Relaxed structures: YPd

In YPd, every Pd atom was replaced by Co, Ge or Au. Each began in the structure of YPd, and the atoms and the lattice relaxed within its symmetry.

YPd (Cmcm), relaxed in LDA (GPAW):
{"group": "Cmcm", "cell": {"a": 3.621, "b": 10.278, "c": 4.481}, "sites": [["Pd", "4c", 0, 0.4146, 0.75], ["Y", "4c", 0, 0.1378, 0.75]]}

YPd (Cmcm), relaxed in r2SCAN+SOC (our DFT code):
{"group": "Cmcm", "cell": {"a": 3.711, "b": 10.481, "c": 4.582}, "sites": [["Pd", "4c", 0, 0.4147, 0.75], ["Y", "4c", 0, 0.137, 0.75]]}

YPd (Cmcm), relaxed in HSEsol (our DFT code):
{"group": "Cmcm", "cell": {"a": 3.684, "b": 10.312, "c": 4.571}, "sites": [["Pd", "4c", 0, 0.415, 0.75], ["Y", "4c", 0, 0.1367, 0.75]]}

YCo (Cmcm), relaxed in r2SCAN+SOC (our DFT code):
{"group": "Cmcm", "cell": {"a": 4.126, "b": 10.089, "c": 3.864}, "sites": [["Co", "4c", 0, 0.4484, 0.25], ["Y", "4c", 0, 0.145, 0.25]]}

YCo (Cmcm), relaxed in MS-PBEl (VASP):
{"group": "Cmcm", "cell": {"a": 4.062, "b": 10.29, "c": 3.859}, "sites": [["Co", "4c", 0, 0.4461, 0.25], ["Y", "4c", 0, 0.143, 0.25]]}

YGe (Cmcm), relaxed in MS-PBEl (VASP):
{"group": "Cmcm", "cell": {"a": 4.285, "b": 10.747, "c": 3.962}, "sites": [["Ge", "4c", 0, 0.4162, 0.25], ["Y", "4c", 0, 0.1388, 0.25]]}

YAu (Cmcm), relaxed in MS-PBEl (VASP):
{"group": "Cmcm", "cell": {"a": 3.753, "b": 10.938, "c": 4.643}, "sites": [["Au", "4c", 0, 0.4147, 0.75], ["Y", "4c", 0, 0.1385, 0.75]]}

YAu (Cmcm), relaxed in HSEsol (our DFT code):
{"group": "Cmcm", "cell": {"a": 3.675, "b": 10.861, "c": 4.659}, "sites": [["Au", "4c", 0, 0.4153, 0.75], ["Y", "4c", 0, 0.1387, 0.75]]}

YAu (Cmcm), held on the lattice of YPd, relaxed in r2SCAN (our DFT code):
{"group": "Cmcm", "cell": {"a": 3.714, "b": 10.488, "c": 4.578}, "sites": [["Au", "4c", 0, 0.4126, 0.75], ["Y", "4c", 0, 0.1385, 0.75]]}

YAu (Cmcm), held on the lattice of YPd, relaxed in PBEsol (our DFT code):
{"group": "Cmcm", "cell": {"a": 3.657, "b": 10.396, "c": 4.537}, "sites": [["Au", "4c", 0, 0.4134, 0.75], ["Y", "4c", 0, 0.1396, 0.75]]}

YAu (Cmcm), held on the lattice of YPd, relaxed in r2SCAN+SOC (our DFT code):
{"group": "Cmcm", "cell": {"a": 3.711, "b": 10.481, "c": 4.582}, "sites": [["Au", "4c", 0, 0.4129, 0.75], ["Y", "4c", 0, 0.1384, 0.75]]}

YAu (Cmcm), held on the lattice of YPd, relaxed in MS-PBEl (VASP):
{"group": "Cmcm", "cell": {"a": 3.74, "b": 10.527, "c": 4.574}, "sites": [["Au", "4c", 0, 0.4145, 0.75], ["Y", "4c", 0, 0.1389, 0.75]]}

YAu (Cmcm), held on the lattice of YPd, relaxed in HSE06 (our DFT code):
{"group": "Cmcm", "cell": {"a": 3.723, "b": 10.427, "c": 4.62}, "sites": [["Au", "4c", 0, 0.4146, 0.75], ["Y", "4c", 0, 0.1388, 0.75]]}
